Tetragonal Cs6AgAu3I2 from first principles

This crystal was derived from Cs3Au2I (P4/mmm) by replacing 25% of the Au by Ag in an ordered pattern.

The geometry is from r2SCAN (our DFT code, 500 eV cutoff) under symmetry constraints. Values from PBEsol (our DFT code) and the machine-learned potential MACE-MPA-0+D3(BJ) follow a separate relaxation.

Computing times, on virtual CPUs of a shared AMD EPYC server
Method | k-points | One run
r2SCAN (our DFT code) | 4×4×4 | 1.7 min on 1 CPU
PBEsol (our DFT code) | 4×4×4 | 53 s on 1 CPU
SCAN (VASP) | 4×4×4 | not given
HSE06 (our DFT code) | 3×3×3 | 52 s on 4 CPUs
DSH (our DFT code) | 3×3×3 | 70 s on 4 CPUs
MACE-MPA-0+D3(BJ) | n/a | under 1 s on 1 CPU
One run is the wall time to compute the 12-atom cell from scratch, at fixed geometry with those k-points, plus any analysis of its bands, orbitals and charges, which differs between methods. One run of DSH (our DFT code) leaves out the run for its permittivity.

Spin-orbit coupling is left out of the properties listed below, though the crystal holds I. The formation energy's elemental references include the I2 molecule.

The crystal is tetragonal (I4mm). Its primitive cell in POSCAR format:
Cs6AgAu3I2
1.0
-4.4343 4.4343 0
-4.4343 -4.4343 0
4.4343 0 13.2033
I Cs Ag Au
2 6 1 3
Direct
0.2509 0.7509 0.5019
0.751 0.251 0.5019
0.9979 0.9979 0.9959
0.4979 0.4979 0.9959
0.1622 0.1622 0.3244
0.6622 0.6622 0.3244
0.3399 0.3399 0.6798
0.8399 0.8399 0.6798
0.0768 0.5768 0.1536
0.5784 0.0784 0.1568
0.4206 0.9206 0.8412
0.9223 0.4223 0.8445

Property | Method and value
Band gap (eV) | r2SCAN gives 1.32, PBEsol gives 0.96
Formation energy (eV/atom) | r2SCAN gives −0.788, PBEsol gives −0.614, MACE-MPA-0+D3(BJ) gives −0.699
Volume per atom (Å³) | r2SCAN gives 43.27, PBEsol gives 40.09, MACE-MPA-0+D3(BJ) gives 41.20
Bulk modulus (GPa) | PBEsol gives 13, MACE-MPA-0+D3(BJ) gives 13

In r2SCAN the gap is indirect; the valence edge is mainly Ag s and Au s. The hybrid DSH in our DFT code disagrees on the band gap, giving 1.67 eV.

At 0 K, r2SCAN finds a vibration that is very soft or unstable.